Relaxed structures: YHfPt6

One point defect at a time was put into YHfPt6: Y vacancy; Pt vacancy (next to 8 Pt and 4 Y). The perfect cell has 32 atoms. Its lattice was held, and the atoms relaxed.

A neutral Y vacancy in YHfPt6 (P4/mmm), 32-atom cell, relaxed in r2SCAN:
{"group": "I4/mmm", "cell": {"a": 8.104, "c": 16.197}, "sites": [["Hf", "4d", 0, 0.5, 0.25], ["Hf", "4e", 0, 0, 0.2496], ["Pt", "8f", 0.25, 0.25, 0.25], ["Pt", "8h", 0.2404, 0.2404, 0], ["Pt", "16n", 0, 0.2458, 0.1279], ["Pt", "16n", 0, 0.2505, 0.3705], ["Y", "2b", 0, 0, 0.5], ["Y", "4c", 0, 0.5, 0]]}

A neutral Y vacancy in YHfPt6 (P4/mmm), 32-atom cell, relaxed in PBEsol:
{"group": "I4/mmm", "cell": {"a": 8.049, "c": 16.09}, "sites": [["Hf", "4d", 0, 0.5, 0.25], ["Hf", "4e", 0, 0, 0.2498], ["Pt", "8f", 0.25, 0.25, 0.25], ["Pt", "8h", 0.2408, 0.2408, 0], ["Pt", "16n", 0, 0.2456, 0.1274], ["Pt", "16n", 0, 0.2507, 0.3711], ["Y", "2b", 0, 0, 0.5], ["Y", "4c", 0, 0.5, 0]]}

A neutral Pt vacancy (next to 8 Pt and 4 Y) in YHfPt6 (P4/mmm), 32-atom cell, relaxed in r2SCAN:
{"group": "I4/mmm", "cell": {"a": 8.104, "c": 16.197}, "sites": [["Hf", "8f", 0.25, 0.25, 0.25], ["Pt", "2a", 0, 0, 0], ["Pt", "4c", 0, 0.5, 0], ["Pt", "4d", 0, 0.5, 0.25], ["Pt", "4e", 0, 0, 0.2492], ["Pt", "16n", 0, 0.249, 0.3685], ["Pt", "16n", 0, 0.2505, 0.1283], ["Y", "8h", 0.242, 0.242, 0.5]]}

A neutral Pt vacancy (next to 8 Pt and 4 Y) in YHfPt6 (P4/mmm), 32-atom cell, relaxed in PBEsol:
{"group": "I4/mmm", "cell": {"a": 8.049, "c": 16.09}, "sites": [["Hf", "8f", 0.25, 0.25, 0.25], ["Pt", "2b", 0, 0, 0.5], ["Pt", "4c", 0, 0.5, 0], ["Pt", "4d", 0, 0.5, 0.25], ["Pt", "4e", 0, 0, 0.251], ["Pt", "16n", 0, 0.2491, 0.1312], ["Pt", "16n", 0, 0.2505, 0.3723], ["Y", "8h", 0.2414, 0.2414, 0]]}
